Relaxed structures: Sr4ZnCdSi4O2S12

A uniaxial stress strained Sr4ZnCdSi4O2S12 along [100]. Positive strain is tensile. The atoms and the rest of the lattice relaxed, so that the only stress is the imposed one.

Sr4ZnCdSi4O2S12 (P-4), relaxed in r2SCAN+D3(BJ)-ATM:
{"group": "P-4", "cell": {"a": 9.38, "c": 6.167}, "sites": [["Cd", "1a", 0, 0, 0], ["O", "2g", 0, 0.5, 0.1709], ["S", "4h", 0.0623, 0.1947, 0.2568], ["S", "4h", 0.1328, 0.3622, 0.7503], ["S", "4h", 0.3163, 0.4448, 0.237], ["Si", "4h", 0.1217, 0.3818, 0.084], ["Sr", "4h", 0.1642, 0.657, 0.5188], ["Zn", "1c", 0.5, 0.5, 0]]}

Sr4ZnCdSi4O2S12 (P-4), +1% uniaxial strain along [100], relaxed in HSE06:
{"group": "P2", "cell": {"a": 9.418, "b": 6.201, "c": 9.546, "beta": 90.01}, "sites": [["Cd", "1a", 0, 0.9982, 0], ["O", "1b", 0, 0.8382, 0.5], ["O", "1c", 0.5, 0.1619, 0], ["S", "2e", 0.0608, 0.7505, 0.8012], ["S", "2e", 0.1325, 0.2539, 0.6352], ["S", "2e", 0.1969, 0.2522, 0.0628], ["S", "2e", 0.3134, 0.7653, 0.5554], ["S", "2e", 0.3637, 0.7464, 0.1315], ["S", "2e", 0.4464, 0.2322, 0.3117], ["Si", "2e", 0.1206, 0.9215, 0.6166], ["Si", "2e", 0.3832, 0.0787, 0.1204], ["Sr", "2e", 0.1667, 0.4798, 0.3408], ["Sr", "2e", 0.3396, 0.5199, 0.8346], ["Zn", "1d", 0.5, 0.0008, 0.5]]}

Sr4ZnCdSi4O2S12 (P-4), +1% uniaxial strain along [100], relaxed in PBEsol:
{"group": "P2", "cell": {"a": 9.324, "b": 6.097, "c": 9.453, "beta": 90.01}, "sites": [["Cd", "1a", 0, 0.9984, 0], ["O", "1b", 0, 0.8254, 0.5], ["O", "1c", 0.5, 0.1747, 0], ["S", "2e", 0.0619, 0.7425, 0.8054], ["S", "2e", 0.1328, 0.2559, 0.6365], ["S", "2e", 0.1927, 0.2602, 0.0645], ["S", "2e", 0.318, 0.7591, 0.5576], ["S", "2e", 0.3624, 0.7444, 0.1319], ["S", "2e", 0.4449, 0.2383, 0.3163], ["Si", "2e", 0.1222, 0.9169, 0.6186], ["Si", "2e", 0.3813, 0.0834, 0.1222], ["Sr", "2e", 0.1644, 0.4829, 0.3442], ["Sr", "2e", 0.3426, 0.5169, 0.8374], ["Zn", "1d", 0.5, 0.0008, 0.5]]}

Sr4ZnCdSi4O2S12 (P-4), +1% uniaxial strain along [100], relaxed in r2SCAN:
{"group": "P2", "cell": {"a": 9.393, "b": 6.189, "c": 9.521, "beta": 90.02}, "sites": [["Cd", "1a", 0, 0.9981, 0], ["O", "1b", 0, 0.8326, 0.5], ["O", "1c", 0.5, 0.1675, 0], ["S", "2e", 0.061, 0.7478, 0.8026], ["S", "2e", 0.1326, 0.2514, 0.6361], ["S", "2e", 0.1955, 0.2549, 0.0632], ["S", "2e", 0.3155, 0.7644, 0.5557], ["S", "2e", 0.3629, 0.7489, 0.1318], ["S", "2e", 0.4464, 0.2332, 0.3138], ["Si", "2e", 0.1211, 0.9185, 0.6172], ["Si", "2e", 0.3827, 0.0818, 0.121], ["Sr", "2e", 0.166, 0.4811, 0.3423], ["Sr", "2e", 0.341, 0.5186, 0.8355], ["Zn", "1d", 0.5, 0.0008, 0.5]]}

Sr4ZnCdSi4O2S12 (P-4), +1% uniaxial strain along [100], relaxed in r2SCAN+D3(BJ)-ATM:
{"group": "P2", "cell": {"a": 9.346, "b": 6.154, "c": 9.474, "beta": 90.02}, "sites": [["Cd", "1a", 0, 0.9981, 0], ["O", "1b", 0, 0.8293, 0.5], ["O", "1c", 0.5, 0.1708, 0], ["S", "2e", 0.0611, 0.7452, 0.8038], ["S", "2e", 0.133, 0.2508, 0.6367], ["S", "2e", 0.1943, 0.2575, 0.0634], ["S", "2e", 0.3166, 0.7621, 0.5561], ["S", "2e", 0.3623, 0.7495, 0.1321], ["S", "2e", 0.446, 0.2354, 0.3149], ["Si", "2e", 0.1215, 0.9165, 0.6178], ["Si", "2e", 0.3821, 0.0838, 0.1214], ["Sr", "2e", 0.1652, 0.4811, 0.3433], ["Sr", "2e", 0.3419, 0.5186, 0.8364], ["Zn", "1d", 0.5, 0.0009, 0.5]]}

Sr4ZnCdSi4O2S12 (P-4), +2% uniaxial strain along [100], relaxed in HSE06:
{"group": "P2", "cell": {"a": 9.385, "b": 6.189, "c": 9.641, "beta": 90.02}, "sites": [["Cd", "1a", 0, 0.9964, 0], ["O", "1b", 0, 0.8387, 0.5], ["O", "1c", 0.5, 0.1616, 0], ["S", "2e", 0.0598, 0.7526, 0.7998], ["S", "2e", 0.1328, 0.2552, 0.6341], ["S", "2e", 0.1965, 0.2527, 0.0636], ["S", "2e", 0.3136, 0.7646, 0.556], ["S", "2e", 0.3636, 0.7454, 0.1307], ["S", "2e", 0.4474, 0.2304, 0.3104], ["Si", "2e", 0.1204, 0.9222, 0.6161], ["Si", "2e", 0.3834, 0.0784, 0.12], ["Sr", "2e", 0.1676, 0.4797, 0.3409], ["Sr", "2e", 0.3387, 0.5197, 0.8349], ["Zn", "1d", 0.5, 0.0016, 0.5]]}

Sr4ZnCdSi4O2S12 (P-4), +2% uniaxial strain along [100], relaxed in PBEsol:
{"group": "P2", "cell": {"a": 9.289, "b": 6.085, "c": 9.547, "beta": 90.02}, "sites": [["Cd", "1a", 0, 0.9967, 0], ["O", "1b", 0, 0.8256, 0.5], ["O", "1c", 0.5, 0.1746, 0], ["S", "2e", 0.0606, 0.7446, 0.8039], ["S", "2e", 0.133, 0.257, 0.6354], ["S", "2e", 0.1922, 0.2609, 0.0657], ["S", "2e", 0.3183, 0.7582, 0.5586], ["S", "2e", 0.3624, 0.7435, 0.1311], ["S", "2e", 0.4461, 0.2366, 0.315], ["Si", "2e", 0.1219, 0.9173, 0.6182], ["Si", "2e", 0.3817, 0.0831, 0.1219], ["Sr", "2e", 0.1654, 0.4828, 0.3446], ["Sr", "2e", 0.3415, 0.5166, 0.838], ["Zn", "1d", 0.5, 0.0017, 0.5]]}

Sr4ZnCdSi4O2S12 (P-4), +2% uniaxial strain along [100], relaxed in r2SCAN:
{"group": "P2", "cell": {"a": 9.36, "b": 6.177, "c": 9.616, "beta": 90.03}, "sites": [["Cd", "1a", 0, 0.9962, 0], ["O", "1b", 0, 0.833, 0.5], ["O", "1c", 0.5, 0.1673, 0], ["S", "2e", 0.06, 0.7498, 0.8011], ["S", "2e", 0.1329, 0.2527, 0.635], ["S", "2e", 0.195, 0.2555, 0.064], ["S", "2e", 0.3157, 0.7635, 0.5563], ["S", "2e", 0.3628, 0.748, 0.1309], ["S", "2e", 0.4473, 0.2315, 0.3125], ["Si", "2e", 0.121, 0.9191, 0.6167], ["Si", "2e", 0.3829, 0.0816, 0.1206], ["Sr", "2e", 0.1669, 0.481, 0.3424], ["Sr", "2e", 0.34, 0.5184, 0.8359], ["Zn", "1d", 0.5, 0.0016, 0.5]]}

Sr4ZnCdSi4O2S12 (P-4), +2% uniaxial strain along [100], relaxed in r2SCAN+D3(BJ)-ATM:
{"group": "P2", "cell": {"a": 9.312, "b": 6.142, "c": 9.568, "beta": 90.03}, "sites": [["Cd", "1a", 0, 0.9962, 0], ["O", "1b", 0, 0.8296, 0.5], ["O", "1c", 0.5, 0.1707, 0], ["S", "2e", 0.06, 0.7472, 0.8023], ["S", "2e", 0.1332, 0.252, 0.6356], ["S", "2e", 0.1938, 0.2581, 0.0644], ["S", "2e", 0.3169, 0.7613, 0.5569], ["S", "2e", 0.3623, 0.7486, 0.1313], ["S", "2e", 0.4471, 0.2337, 0.3136], ["Si", "2e", 0.1213, 0.917, 0.6173], ["Si", "2e", 0.3823, 0.0836, 0.1211], ["Sr", "2e", 0.1662, 0.4809, 0.3436], ["Sr", "2e", 0.3408, 0.5184, 0.8368], ["Zn", "1d", 0.5, 0.0017, 0.5]]}

Sr4ZnCdSi4O2S12 (P-4), +3% uniaxial strain along [100], relaxed in HSE06:
{"group": "P2", "cell": {"a": 9.353, "b": 6.178, "c": 9.735, "beta": 90.03}, "sites": [["Cd", "1a", 0, 0.9946, 0], ["O", "1b", 0, 0.8391, 0.5], ["O", "1c", 0.5, 0.1613, 0], ["S", "2e", 0.0589, 0.7547, 0.7984], ["S", "2e", 0.133, 0.2564, 0.633], ["S", "2e", 0.1961, 0.2532, 0.0643], ["S", "2e", 0.3139, 0.7639, 0.5566], ["S", "2e", 0.3635, 0.7445, 0.1299], ["S", "2e", 0.4482, 0.2288, 0.309], ["Si", "2e", 0.1203, 0.9227, 0.6156], ["Si", "2e", 0.3836, 0.0781, 0.1196], ["Sr", "2e", 0.1684, 0.4797, 0.341], ["Sr", "2e", 0.3379, 0.5194, 0.8351], ["Zn", "1d", 0.5, 0.0023, 0.5]]}

Sr4ZnCdSi4O2S12 (P-4), +3% uniaxial strain along [100], relaxed in PBEsol:
{"group": "P2", "cell": {"a": 9.255, "b": 6.073, "c": 9.641, "beta": 90.03}, "sites": [["Cd", "1a", 0, 0.9949, 0], ["O", "1b", 0, 0.8259, 0.5], ["O", "1c", 0.5, 0.1744, 0], ["S", "2e", 0.0595, 0.7467, 0.8025], ["S", "2e", 0.1332, 0.2583, 0.6343], ["S", "2e", 0.1917, 0.2615, 0.0668], ["S", "2e", 0.3186, 0.7574, 0.5594], ["S", "2e", 0.3623, 0.7426, 0.1302], ["S", "2e", 0.4473, 0.2349, 0.3136], ["Si", "2e", 0.1217, 0.9179, 0.6177], ["Si", "2e", 0.3819, 0.0829, 0.1216], ["Sr", "2e", 0.1664, 0.4828, 0.3449], ["Sr", "2e", 0.3404, 0.5163, 0.8385], ["Zn", "1d", 0.5, 0.0025, 0.5]]}

Sr4ZnCdSi4O2S12 (P-4), +3% uniaxial strain along [100], relaxed in r2SCAN:
{"group": "P2", "cell": {"a": 9.328, "b": 6.164, "c": 9.71, "beta": 90.04}, "sites": [["Cd", "1a", 0, 0.9942, 0], ["O", "1b", 0, 0.8334, 0.5], ["O", "1c", 0.5, 0.1672, 0], ["S", "2e", 0.0591, 0.7519, 0.7997], ["S", "2e", 0.1331, 0.2539, 0.6339], ["S", "2e", 0.1945, 0.256, 0.0648], ["S", "2e", 0.316, 0.7628, 0.5569], ["S", "2e", 0.3628, 0.7471, 0.1301], ["S", "2e", 0.4482, 0.2299, 0.3111], ["Si", "2e", 0.1208, 0.9196, 0.6162], ["Si", "2e", 0.3831, 0.0813, 0.1202], ["Sr", "2e", 0.1677, 0.4809, 0.3426], ["Sr", "2e", 0.3391, 0.5181, 0.8362], ["Zn", "1d", 0.5, 0.0024, 0.5]]}

Sr4ZnCdSi4O2S12 (P-4), +3% uniaxial strain along [100], relaxed in r2SCAN+D3(BJ)-ATM:
{"group": "P2", "cell": {"a": 9.28, "b": 6.13, "c": 9.662, "beta": 90.05}, "sites": [["Cd", "1a", 0, 0.9941, 0], ["O", "1b", 0, 0.8299, 0.5], ["O", "1c", 0.5, 0.1706, 0], ["S", "2e", 0.059, 0.7493, 0.8008], ["S", "2e", 0.1334, 0.2532, 0.6345], ["S", "2e", 0.1933, 0.2586, 0.0653], ["S", "2e", 0.3172, 0.7605, 0.5576], ["S", "2e", 0.3623, 0.7477, 0.1305], ["S", "2e", 0.4481, 0.2321, 0.3123], ["Si", "2e", 0.1212, 0.9175, 0.6168], ["Si", "2e", 0.3826, 0.0834, 0.1207], ["Sr", "2e", 0.1671, 0.4809, 0.3437], ["Sr", "2e", 0.3398, 0.5181, 0.8372], ["Zn", "1d", 0.5, 0.0025, 0.5]]}

Sr4ZnCdSi4O2S12 (P-4), +3% uniaxial strain along [100], other dimensions held, relaxed in HSE06:
{"group": "P2", "cell": {"a": 9.452, "b": 6.214, "c": 9.735, "beta": 90.0}, "sites": [["Cd", "1a", 0, 0.9961, 0], ["O", "1b", 0, 0.8429, 0.5], ["O", "1c", 0.5, 0.1574, 0], ["S", "2e", 0.0596, 0.7563, 0.7979], ["S", "2e", 0.1323, 0.257, 0.6329], ["S", "2e", 0.1981, 0.2494, 0.0632], ["S", "2e", 0.312, 0.7673, 0.5552], ["S", "2e", 0.3646, 0.7436, 0.1301], ["S", "2e", 0.4479, 0.2274, 0.3085], ["Si", "2e", 0.1198, 0.9249, 0.6151], ["Si", "2e", 0.3843, 0.0757, 0.1193], ["Sr", "2e", 0.1687, 0.4796, 0.3393], ["Sr", "2e", 0.3374, 0.5198, 0.8336], ["Zn", "1d", 0.5, 0.0016, 0.5]]}

Sr4ZnCdSi4O2S12 (P-4), +3% uniaxial strain along [100], other dimensions held, relaxed in PBEsol:
{"group": "P2", "cell": {"a": 9.36, "b": 6.109, "c": 9.641, "beta": 90.0}, "sites": [["Cd", "1a", 0, 0.9963, 0], ["O", "1b", 0, 0.8298, 0.5], ["O", "1c", 0.5, 0.1704, 0], ["S", "2e", 0.0605, 0.7486, 0.8019], ["S", "2e", 0.1324, 0.2591, 0.6339], ["S", "2e", 0.194, 0.2573, 0.0654], ["S", "2e", 0.3166, 0.7611, 0.5577], ["S", "2e", 0.3635, 0.7415, 0.1302], ["S", "2e", 0.4466, 0.2334, 0.313], ["Si", "2e", 0.1213, 0.9202, 0.617], ["Si", "2e", 0.3826, 0.0803, 0.1211], ["Sr", "2e", 0.1664, 0.4827, 0.343], ["Sr", "2e", 0.3401, 0.5167, 0.8367], ["Zn", "1d", 0.5, 0.0017, 0.5]]}

Sr4ZnCdSi4O2S12 (P-4), +3% uniaxial strain along [100], other dimensions held, relaxed in r2SCAN:
{"group": "P2", "cell": {"a": 9.427, "b": 6.202, "c": 9.71, "beta": 90.0}, "sites": [["Cd", "1a", 0, 0.9958, 0], ["O", "1b", 0, 0.8372, 0.5], ["O", "1c", 0.5, 0.1631, 0], ["S", "2e", 0.0598, 0.7536, 0.7992], ["S", "2e", 0.1324, 0.2546, 0.6337], ["S", "2e", 0.1966, 0.2521, 0.0637], ["S", "2e", 0.3141, 0.7662, 0.5555], ["S", "2e", 0.3639, 0.7461, 0.1302], ["S", "2e", 0.4479, 0.2285, 0.3106], ["Si", "2e", 0.1203, 0.9218, 0.6156], ["Si", "2e", 0.3838, 0.0789, 0.1199], ["Sr", "2e", 0.1679, 0.4808, 0.341], ["Sr", "2e", 0.3386, 0.5185, 0.8347], ["Zn", "1d", 0.5, 0.0017, 0.5]]}

Sr4ZnCdSi4O2S12 (P-4), +3% uniaxial strain along [100], other dimensions held, relaxed in r2SCAN+D3(BJ)-ATM:
{"group": "P2", "cell": {"a": 9.38, "b": 6.167, "c": 9.662, "beta": 90.0}, "sites": [["Cd", "1a", 0, 0.9958, 0], ["O", "1b", 0, 0.8336, 0.5], ["O", "1c", 0.5, 0.1667, 0], ["S", "2e", 0.0598, 0.751, 0.8003], ["S", "2e", 0.1327, 0.2538, 0.6343], ["S", "2e", 0.1954, 0.2548, 0.0641], ["S", "2e", 0.3153, 0.7639, 0.5561], ["S", "2e", 0.3633, 0.7469, 0.1306], ["S", "2e", 0.4476, 0.2307, 0.3117], ["Si", "2e", 0.1207, 0.9196, 0.6162], ["Si", "2e", 0.3832, 0.081, 0.1203], ["Sr", "2e", 0.1672, 0.4809, 0.3421], ["Sr", "2e", 0.3395, 0.5184, 0.8356], ["Zn", "1d", 0.5, 0.0018, 0.5]]}
